Relaxed structures: Pd3Ni3In14

In Pd3Ni3In14, one In atom in 28 (next to 4 In and 3 Ni) was replaced by Tl or Pb. All runs used one cell of 40 atoms, in which the atoms and the lattice relaxed.

Pd3Ni3In14 (R3m), relaxed in r2SCAN+SOC:
{"group": "R3m", "cell": {"a": 13.214, "c": 8.081}, "sites": [["In", "3a", 0, 0, 0.3273], ["In", "3a", 0, 0, 0.6802], ["In", "9b", 0.1082, 0.2165, 0.901], ["In", "9b", 0.2142, 0.1071, 0.1163], ["In", "18c", 0.0858, 0.4138, 0.1548], ["Ni", "9b", 0.1, 0.55, 0.9026], ["Pd", "9b", 0.2158, 0.4315, 0.4347]]}

Tl substituting for In (next to 4 In and 3 Ni) in Pd3Ni3In14 (R3m), 1 in 28, relaxed in r2SCAN:
{"group": "R3m", "cell": {"a": 13.242, "c": 16.175}, "sites": [["In", "3a", 0, 0, 0.3456], ["In", "3a", 0, 0, 0.6632], ["In", "3a", 0, 0, 0.84], ["In", "9b", 0.1063, 0.2126, 0.0579], ["In", "9b", 0.1069, 0.2138, 0.5575], ["In", "9b", 0.2169, 0.1085, 0.9505], ["In", "9b", 0.2188, 0.1094, 0.4504], ["In", "18c", 0.0046, 0.2517, 0.7439], ["In", "18c", 0.0051, 0.2541, 0.244], ["Ni", "9b", 0.2148, 0.4297, 0.7839], ["Ni", "9b", 0.2168, 0.4337, 0.2843], ["Pd", "9b", 0.0984, 0.5492, 0.05], ["Pd", "9b", 0.099, 0.5495, 0.5506], ["Tl", "3a", 0, 0, 0.1689]]}

Tl substituting for In (next to 4 In and 3 Ni) in Pd3Ni3In14 (R3m), 1 in 28, relaxed in PBEsol:
{"group": "R3m", "cell": {"a": 13.149, "c": 16.069}, "sites": [["In", "3a", 0, 0, 0.3447], ["In", "3a", 0, 0, 0.663], ["In", "3a", 0, 0, 0.8394], ["In", "9b", 0.1063, 0.2126, 0.0575], ["In", "9b", 0.1068, 0.2136, 0.5573], ["In", "9b", 0.2176, 0.1088, 0.9499], ["In", "9b", 0.2193, 0.1096, 0.45], ["In", "18c", 0.0043, 0.2516, 0.7445], ["In", "18c", 0.0046, 0.2536, 0.2446], ["Ni", "9b", 0.2152, 0.4303, 0.7839], ["Ni", "9b", 0.2168, 0.4337, 0.2842], ["Pd", "9b", 0.0983, 0.5491, 0.05], ["Pd", "9b", 0.0989, 0.5494, 0.5504], ["Tl", "3a", 0, 0, 0.1682]]}

Tl substituting for In (next to 4 In and 3 Ni) in Pd3Ni3In14 (R3m), 1 in 28, relaxed in r2SCAN+SOC:
{"group": "R3m", "cell": {"a": 13.233, "c": 16.166}, "sites": [["In", "3a", 0, 0, 0.3445], ["In", "3a", 0, 0, 0.6633], ["In", "3a", 0, 0, 0.84], ["In", "9b", 0.1064, 0.2128, 0.058], ["In", "9b", 0.1069, 0.2138, 0.5576], ["In", "9b", 0.217, 0.1085, 0.9504], ["In", "9b", 0.2185, 0.1093, 0.4503], ["In", "18c", 0.0047, 0.2518, 0.744], ["In", "18c", 0.0051, 0.2542, 0.244], ["Ni", "9b", 0.215, 0.4301, 0.7841], ["Ni", "9b", 0.2168, 0.4337, 0.2844], ["Pd", "9b", 0.0984, 0.5492, 0.05], ["Pd", "9b", 0.0989, 0.5494, 0.5506], ["Tl", "3a", 0, 0, 0.168]]}

Tl substituting for In (next to 4 In and 3 Ni) in Pd3Ni3In14 (R3m), 1 in 28, relaxed in HSE06:
{"group": "R3m", "cell": {"a": 13.248, "c": 16.175}, "sites": [["In", "3a", 0, 0, 0.3451], ["In", "3a", 0, 0, 0.663], ["In", "3a", 0, 0, 0.8398], ["In", "9b", 0.1061, 0.2122, 0.0576], ["In", "9b", 0.1067, 0.2134, 0.5573], ["In", "9b", 0.2174, 0.1087, 0.95], ["In", "9b", 0.2191, 0.1096, 0.4501], ["In", "18c", 0.0042, 0.2515, 0.7445], ["In", "18c", 0.0045, 0.2537, 0.2445], ["Ni", "9b", 0.2149, 0.4299, 0.7837], ["Ni", "9b", 0.2168, 0.4336, 0.2842], ["Pd", "9b", 0.0984, 0.5492, 0.0499], ["Pd", "9b", 0.0989, 0.5494, 0.5504], ["Tl", "3a", 0, 0, 0.1684]]}

Pb substituting for In (next to 4 In and 3 Ni) in Pd3Ni3In14 (R3m), 1 in 28, relaxed in r2SCAN:
{"group": "R3m", "cell": {"a": 13.243, "c": 16.207}, "sites": [["In", "3a", 0, 0, 0.3483], ["In", "3a", 0, 0, 0.6633], ["In", "3a", 0, 0, 0.8397], ["In", "9b", 0.1068, 0.2136, 0.5577], ["In", "9b", 0.1077, 0.2154, 0.0561], ["In", "9b", 0.2168, 0.1084, 0.9502], ["In", "9b", 0.2185, 0.1092, 0.4512], ["In", "18c", 0.0048, 0.2521, 0.744], ["In", "18c", 0.0052, 0.2555, 0.2442], ["Ni", "9b", 0.216, 0.432, 0.7843], ["Ni", "9b", 0.2168, 0.4336, 0.2847], ["Pb", "3a", 0, 0, 0.1685], ["Pd", "9b", 0.0983, 0.5492, 0.0497], ["Pd", "9b", 0.0988, 0.5494, 0.5498]]}

Pb substituting for In (next to 4 In and 3 Ni) in Pd3Ni3In14 (R3m), 1 in 28, relaxed in PBEsol:
{"group": "R3m", "cell": {"a": 13.152, "c": 16.098}, "sites": [["In", "3a", 0, 0, 0.3479], ["In", "3a", 0, 0, 0.6627], ["In", "3a", 0, 0, 0.8389], ["In", "9b", 0.1068, 0.2137, 0.5574], ["In", "9b", 0.1077, 0.2155, 0.0559], ["In", "9b", 0.217, 0.1085, 0.9498], ["In", "9b", 0.2188, 0.1094, 0.4509], ["In", "18c", 0.0044, 0.252, 0.7445], ["In", "18c", 0.0047, 0.2549, 0.2447], ["Ni", "9b", 0.2161, 0.4321, 0.7841], ["Ni", "9b", 0.2168, 0.4336, 0.2846], ["Pb", "3a", 0, 0, 0.1683], ["Pd", "9b", 0.0983, 0.5491, 0.0497], ["Pd", "9b", 0.0987, 0.5494, 0.5496]]}

Pb substituting for In (next to 4 In and 3 Ni) in Pd3Ni3In14 (R3m), 1 in 28, relaxed in r2SCAN+SOC:
{"group": "R3m", "cell": {"a": 13.233, "c": 16.206}, "sites": [["In", "3a", 0, 0, 0.3474], ["In", "3a", 0, 0, 0.6633], ["In", "3a", 0, 0, 0.8396], ["In", "9b", 0.1069, 0.2137, 0.5578], ["In", "9b", 0.1079, 0.2158, 0.0561], ["In", "9b", 0.2167, 0.1084, 0.9503], ["In", "9b", 0.2181, 0.1091, 0.4512], ["In", "18c", 0.0049, 0.2522, 0.7441], ["In", "18c", 0.0052, 0.2556, 0.2442], ["Ni", "9b", 0.2161, 0.4322, 0.7844], ["Ni", "9b", 0.2168, 0.4337, 0.2847], ["Pb", "3a", 0, 0, 0.1679], ["Pd", "9b", 0.0984, 0.5492, 0.0497], ["Pd", "9b", 0.0987, 0.5494, 0.5498]]}

Pb substituting for In (next to 4 In and 3 Ni) in Pd3Ni3In14 (R3m), 1 in 28, relaxed in HSE06:
{"group": "R3m", "cell": {"a": 13.245, "c": 16.21}, "sites": [["In", "3a", 0, 0, 0.3474], ["In", "3a", 0, 0, 0.6628], ["In", "3a", 0, 0, 0.8393], ["In", "9b", 0.1066, 0.2132, 0.5575], ["In", "9b", 0.1076, 0.2151, 0.056], ["In", "9b", 0.217, 0.1085, 0.9499], ["In", "9b", 0.2185, 0.1093, 0.451], ["In", "18c", 0.0043, 0.2518, 0.7446], ["In", "18c", 0.0045, 0.255, 0.2448], ["Ni", "9b", 0.2161, 0.4322, 0.7841], ["Ni", "9b", 0.2167, 0.4335, 0.2845], ["Pb", "3a", 0, 0, 0.1676], ["Pd", "9b", 0.0985, 0.5492, 0.0496], ["Pd", "9b", 0.0988, 0.5494, 0.5497]]}
